Relaxed structures: Pb3S2Se

Biaxial strain was applied to Pb3S2Se in the (001) plane. Positive strain is tensile. Indices refer to the conventional cell of the ordered crystal (C2/c). On the cubic axes of the simpler crystal in which S and Se aren't told apart, (001) is of the type {111}. The atoms and the rest of the lattice relaxed, so that the only stress is the imposed one.

Pb3S2Se (C2/c), relaxed in LDA (VASP):
{"group": "C2/c", "cell": {"a": 7.251, "b": 12.569, "c": 7.25, "beta": 109.5}, "sites": [["Pb", "4c", 0.25, 0.25, 0], ["Pb", "8f", 0.2402, 0.0866, 0.5], ["S", "4e", 0, 0.0844, 0.75], ["S", "4e", 0, 0.2538, 0.25], ["Se", "4e", 0, 0.4197, 0.75]]}

Pb3S2Se (C2/c), relaxed in HISS+SOC (our DFT code):
{"group": "C2/c", "cell": {"a": 7.342, "b": 12.781, "c": 7.361, "beta": 109.55}, "sites": [["Pb", "4c", 0.25, 0.25, 0], ["Pb", "8f", 0.2431, 0.0867, 0.5075], ["S", "4e", 0, 0.0865, 0.75], ["S", "4e", 0, 0.2563, 0.25], ["Se", "4e", 0, 0.4199, 0.75]]}

Pb3S2Se (C2/c), -0.8% biaxial strain in the (001) plane, relaxed in r2SCAN (our DFT code):
{"group": "C2/c", "cell": {"a": 7.337, "b": 12.733, "c": 7.449, "beta": 109.22}, "sites": [["Pb", "4c", 0.25, 0.25, 0], ["Pb", "8f", 0.2412, 0.0866, 0.5018], ["S", "4e", 0, 0.0845, 0.75], ["S", "4e", 0, 0.2535, 0.25], ["Se", "4e", 0, 0.4193, 0.75]]}

Pb3S2Se (C2/c), -0.8% biaxial strain in the (001) plane, relaxed in PBEsol (our DFT code):
{"group": "C2/c", "cell": {"a": 7.25, "b": 12.577, "c": 7.362, "beta": 109.21}, "sites": [["Pb", "4d", 0.25, 0.25, 0.5], ["Pb", "8f", 0.2403, 0.0867, 0.0004], ["S", "4e", 0, 0.0843, 0.25], ["S", "4e", 0, 0.2537, 0.75], ["Se", "4e", 0, 0.4196, 0.25]]}

Pb3S2Se (C2/c), -0.8% biaxial strain in the (001) plane, relaxed in LDA (VASP):
{"group": "C2/c", "cell": {"a": 7.193, "b": 12.469, "c": 7.304, "beta": 109.17}, "sites": [["Pb", "4d", 0.25, 0.25, 0.5], ["Pb", "8f", 0.2401, 0.0866, 0.9997], ["S", "4e", 0, 0.0843, 0.25], ["S", "4e", 0, 0.2537, 0.75], ["Se", "4e", 0, 0.4197, 0.25]]}

Pb3S2Se (C2/c), -0.8% biaxial strain in the (001) plane, relaxed in r2SCAN+rVV10 (our DFT code):
{"group": "C2/c", "cell": {"a": 7.297, "b": 12.663, "c": 7.41, "beta": 109.22}, "sites": [["Pb", "4d", 0.25, 0.25, 0.5], ["Pb", "8f", 0.2409, 0.0866, 0.0011], ["S", "4e", 0, 0.0845, 0.25], ["S", "4e", 0, 0.2538, 0.75], ["Se", "4e", 0, 0.4195, 0.25]]}

Pb3S2Se (C2/c), -0.8% biaxial strain in the (001) plane, relaxed in HSE06 (our DFT code):
{"group": "C2/c", "cell": {"a": 7.33, "b": 12.721, "c": 7.439, "beta": 109.21}, "sites": [["Pb", "4d", 0.25, 0.25, 0.5], ["Pb", "8f", 0.2415, 0.0866, 0.0023], ["S", "4e", 0, 0.0845, 0.25], ["S", "4e", 0, 0.2535, 0.75], ["Se", "4e", 0, 0.4193, 0.25]]}

Pb3S2Se (C2/c), -0.8% biaxial strain in the (001) plane, relaxed in HISS+SOC (our DFT code):
{"group": "C2/c", "cell": {"a": 7.283, "b": 12.676, "c": 7.406, "beta": 109.25}, "sites": [["Pb", "4c", 0.25, 0.25, 0], ["Pb", "8f", 0.2427, 0.0866, 0.5065], ["S", "4e", 0, 0.086, 0.75], ["S", "4e", 0, 0.2556, 0.25], ["Se", "4e", 0, 0.4198, 0.75]]}

Pb3S2Se (C2/c), -1.6% biaxial strain in the (001) plane, relaxed in r2SCAN (our DFT code):
{"group": "C2/c", "cell": {"a": 7.278, "b": 12.63, "c": 7.496, "beta": 108.93}, "sites": [["Pb", "4c", 0.25, 0.25, 0], ["Pb", "8f", 0.241, 0.0866, 0.5014], ["S", "4e", 0, 0.0844, 0.75], ["S", "4e", 0, 0.2535, 0.25], ["Se", "4e", 0, 0.4194, 0.75]]}

Pb3S2Se (C2/c), -1.6% biaxial strain in the (001) plane, relaxed in PBEsol (our DFT code):
{"group": "C2/c", "cell": {"a": 7.192, "b": 12.475, "c": 7.415, "beta": 108.89}, "sites": [["Pb", "4c", 0.25, 0.25, 0], ["Pb", "8f", 0.2402, 0.0867, 0.5001], ["S", "4e", 0, 0.0843, 0.75], ["S", "4e", 0, 0.2537, 0.25], ["Se", "4e", 0, 0.4197, 0.75]]}

Pb3S2Se (C2/c), -1.6% biaxial strain in the (001) plane, relaxed in LDA (VASP):
{"group": "C2/c", "cell": {"a": 7.135, "b": 12.368, "c": 7.354, "beta": 108.89}, "sites": [["Pb", "4d", 0.25, 0.25, 0.5], ["Pb", "8f", 0.24, 0.0867, 0.9994], ["S", "4e", 0, 0.0841, 0.25], ["S", "4e", 0, 0.2536, 0.75], ["Se", "4e", 0, 0.4197, 0.25]]}

Pb3S2Se (C2/c), -1.6% biaxial strain in the (001) plane, relaxed in r2SCAN+rVV10 (our DFT code):
{"group": "C2/c", "cell": {"a": 7.238, "b": 12.561, "c": 7.46, "beta": 108.92}, "sites": [["Pb", "4c", 0.25, 0.25, 0], ["Pb", "8f", 0.2407, 0.0866, 0.5007], ["S", "4e", 0, 0.0844, 0.75], ["S", "4e", 0, 0.2538, 0.25], ["Se", "4e", 0, 0.4196, 0.75]]}

Pb3S2Se (C2/c), -1.6% biaxial strain in the (001) plane, relaxed in HSE06 (our DFT code):
{"group": "C2/c", "cell": {"a": 7.271, "b": 12.618, "c": 7.484, "beta": 108.93}, "sites": [["Pb", "4c", 0.25, 0.25, 0], ["Pb", "8f", 0.2413, 0.0866, 0.502], ["S", "4e", 0, 0.0845, 0.75], ["S", "4e", 0, 0.2535, 0.25], ["Se", "4e", 0, 0.4194, 0.75]]}

Pb3S2Se (C2/c), -1.6% biaxial strain in the (001) plane, relaxed in HISS+SOC (our DFT code):
{"group": "C2/c", "cell": {"a": 7.224, "b": 12.574, "c": 7.451, "beta": 108.97}, "sites": [["Pb", "4c", 0.25, 0.25, 0], ["Pb", "8f", 0.2424, 0.0866, 0.5057], ["S", "4e", 0, 0.0856, 0.75], ["S", "4e", 0, 0.2552, 0.25], ["Se", "4e", 0, 0.4197, 0.75]]}

Pb3S2Se (C2/c), -2.4% biaxial strain in the (001) plane, relaxed in r2SCAN (our DFT code):
{"group": "C2/c", "cell": {"a": 7.219, "b": 12.527, "c": 7.544, "beta": 108.65}, "sites": [["Pb", "4c", 0.25, 0.25, 0], ["Pb", "8f", 0.2408, 0.0866, 0.501], ["S", "4e", 0, 0.0843, 0.75], ["S", "4e", 0, 0.2535, 0.25], ["Se", "4e", 0, 0.4194, 0.75]]}

Pb3S2Se (C2/c), -2.4% biaxial strain in the (001) plane, relaxed in PBEsol (our DFT code):
{"group": "C2/c", "cell": {"a": 7.133, "b": 12.374, "c": 7.464, "beta": 108.6}, "sites": [["Pb", "4c", 0.25, 0.25, 0], ["Pb", "8f", 0.24, 0.0867, 0.4998], ["S", "4e", 0, 0.0843, 0.75], ["S", "4e", 0, 0.2538, 0.25], ["Se", "4e", 0, 0.4198, 0.75]]}

Pb3S2Se (C2/c), -2.4% biaxial strain in the (001) plane, relaxed in LDA (VASP):
{"group": "C2/c", "cell": {"a": 7.077, "b": 12.267, "c": 7.407, "beta": 108.6}, "sites": [["Pb", "4d", 0.25, 0.25, 0.5], ["Pb", "8f", 0.2398, 0.0867, 0.9991], ["S", "4e", 0, 0.0841, 0.25], ["S", "4e", 0, 0.2537, 0.75], ["Se", "4e", 0, 0.4198, 0.25]]}

Pb3S2Se (C2/c), -2.4% biaxial strain in the (001) plane, relaxed in r2SCAN+rVV10 (our DFT code):
{"group": "C2/c", "cell": {"a": 7.179, "b": 12.458, "c": 7.51, "beta": 108.64}, "sites": [["Pb", "4c", 0.25, 0.25, 0], ["Pb", "8f", 0.2405, 0.0866, 0.5004], ["S", "4e", 0, 0.0844, 0.75], ["S", "4e", 0, 0.2538, 0.25], ["Se", "4e", 0, 0.4196, 0.75]]}

Pb3S2Se (C2/c), -2.4% biaxial strain in the (001) plane, relaxed in HSE06 (our DFT code):
{"group": "C2/c", "cell": {"a": 7.212, "b": 12.516, "c": 7.53, "beta": 108.66}, "sites": [["Pb", "4d", 0.25, 0.25, 0.5], ["Pb", "8f", 0.2411, 0.0866, 0.0016], ["S", "4e", 0, 0.0844, 0.25], ["S", "4e", 0, 0.2535, 0.75], ["Se", "4e", 0, 0.4194, 0.25]]}

Pb3S2Se (C2/c), -2.4% biaxial strain in the (001) plane, relaxed in HISS+SOC (our DFT code):
{"group": "C2/c", "cell": {"a": 7.165, "b": 12.471, "c": 7.534, "beta": 108.97}, "sites": [["Pb", "4d", 0.25, 0.25, 0.5], ["Pb", "8f", 0.2418, 0.0866, 0.0026], ["S", "4e", 0, 0.0839, 0.25], ["S", "4e", 0, 0.2524, 0.75], ["Se", "4e", 0, 0.4189, 0.25]]}

Pb3S2Se (C2/c), -2.4% biaxial strain in the (001) plane, other dimensions held, relaxed in r2SCAN (our DFT code):
{"group": "C2/c", "cell": {"a": 7.219, "b": 12.527, "c": 7.381, "beta": 109.08}, "sites": [["Pb", "4c", 0.25, 0.25, 0], ["Pb", "8f", 0.2405, 0.0866, 0.5004], ["S", "4e", 0, 0.0845, 0.75], ["S", "4e", 0, 0.254, 0.25], ["Se", "4e", 0, 0.4197, 0.75]]}

Pb3S2Se (C2/c), -2.4% biaxial strain in the (001) plane, other dimensions held, relaxed in PBEsol (our DFT code):
{"group": "C2/c", "cell": {"a": 7.133, "b": 12.374, "c": 7.293, "beta": 109.07}, "sites": [["Pb", "4c", 0.25, 0.25, 0], ["Pb", "8f", 0.2396, 0.0867, 0.4992], ["S", "4e", 0, 0.0843, 0.75], ["S", "4e", 0, 0.2542, 0.25], ["Se", "4e", 0, 0.42, 0.75]]}

Pb3S2Se (C2/c), -2.4% biaxial strain in the (001) plane, other dimensions held, relaxed in LDA (VASP):
{"group": "C2/c", "cell": {"a": 7.077, "b": 12.267, "c": 7.231, "beta": 109.07}, "sites": [["Pb", "4d", 0.25, 0.25, 0.5], ["Pb", "8f", 0.2394, 0.0867, 0.9985], ["S", "4e", 0, 0.0843, 0.25], ["S", "4e", 0, 0.2542, 0.75], ["Se", "4e", 0, 0.4201, 0.25]]}

Pb3S2Se (C2/c), -2.4% biaxial strain in the (001) plane, other dimensions held, relaxed in r2SCAN+rVV10 (our DFT code):
{"group": "C2/c", "cell": {"a": 7.179, "b": 12.458, "c": 7.341, "beta": 109.08}, "sites": [["Pb", "4c", 0.25, 0.25, 0], ["Pb", "8f", 0.2401, 0.0866, 0.4997], ["S", "4e", 0, 0.0845, 0.75], ["S", "4e", 0, 0.2543, 0.25], ["Se", "4e", 0, 0.4199, 0.75]]}

Pb3S2Se (C2/c), -2.4% biaxial strain in the (001) plane, other dimensions held, relaxed in HSE06 (our DFT code):
{"group": "C2/c", "cell": {"a": 7.212, "b": 12.516, "c": 7.374, "beta": 109.07}, "sites": [["Pb", "4c", 0.25, 0.25, 0], ["Pb", "8f", 0.2407, 0.0866, 0.5008], ["S", "4e", 0, 0.0844, 0.75], ["S", "4e", 0, 0.2538, 0.25], ["Se", "4e", 0, 0.4196, 0.75]]}

Pb3S2Se (C2/c), -2.4% biaxial strain in the (001) plane, other dimensions held, relaxed in HISS+SOC (our DFT code):
{"group": "C2/c", "cell": {"a": 7.165, "b": 12.471, "c": 7.338, "beta": 109.12}, "sites": [["Pb", "4d", 0.25, 0.25, 0.5], ["Pb", "8f", 0.2414, 0.0866, 0.0019], ["S", "4e", 0, 0.0838, 0.25], ["S", "4e", 0, 0.2527, 0.75], ["Se", "4e", 0, 0.4191, 0.25]]}
